Relaxed structures: YScInN3

In YScInN3, a fraction x of the In atoms was replaced by Al. Every composition used one cell of 12 atoms with 2 of these sites, and the atoms and the lattice relaxed.

YScInN3 (P2/m), relaxed in LDA (CP2K):
{"group": "P2/m", "cell": {"a": 5.719, "b": 3.303, "c": 7.889, "beta": 90.03}, "sites": [["In", "1a", 0, 0, 0], ["In", "1e", 0.5, 0.5, 0], ["N", "1c", 0, 0, 0.5], ["N", "1h", 0.5, 0.5, 0.5], ["N", "2m", 0.344, 0, 0.1676], ["N", "2n", 0.1763, 0.5, 0.8279], ["Sc", "2m", 0.335, 0, 0.6688], ["Y", "2n", 0.1679, 0.5, 0.3285]]}

Y2Sc2AlInN6 (P2/m), unstable to distortion according to a learned potential, relaxed in LDA (CP2K):
{"group": "P2/m", "cell": {"a": 5.61, "b": 3.254, "c": 7.783, "beta": 90.19}, "sites": [["Al", "1a", 0, 0, 0], ["In", "1e", 0.5, 0.5, 0], ["N", "1c", 0, 0, 0.5], ["N", "1h", 0.5, 0.5, 0.5], ["N", "2m", 0.32, 0, 0.1547], ["N", "2n", 0.164, 0.5, 0.8409], ["Sc", "2m", 0.3299, 0, 0.6726], ["Y", "2n", 0.1678, 0.5, 0.3248]]}

YScAlN3 (P2/m), relaxed in PBEsol (VASP):
{"group": "P2/m", "cell": {"a": 5.517, "b": 3.188, "c": 7.714, "beta": 90.11}, "sites": [["Al", "1a", 0, 0, 0], ["Al", "1e", 0.5, 0.5, 0], ["N", "1c", 0, 0, 0.5], ["N", "1h", 0.5, 0.5, 0.5], ["N", "2m", 0.3441, 0, 0.1436], ["N", "2n", 0.1766, 0.5, 0.8541], ["Sc", "2m", 0.3349, 0, 0.6767], ["Y", "2n", 0.1672, 0.5, 0.3191]]}

YScAlN3 (P2/m), relaxed in LDA (CP2K):
{"group": "P2/m", "cell": {"a": 5.472, "b": 3.16, "c": 7.648, "beta": 90.08}, "sites": [["Al", "1a", 0, 0, 0], ["Al", "1e", 0.5, 0.5, 0], ["N", "1c", 0, 0, 0.5], ["N", "1h", 0.5, 0.5, 0.5], ["N", "2m", 0.3445, 0, 0.1436], ["N", "2n", 0.1767, 0.5, 0.8538], ["Sc", "2m", 0.3349, 0, 0.677], ["Y", "2n", 0.1674, 0.5, 0.319]]}
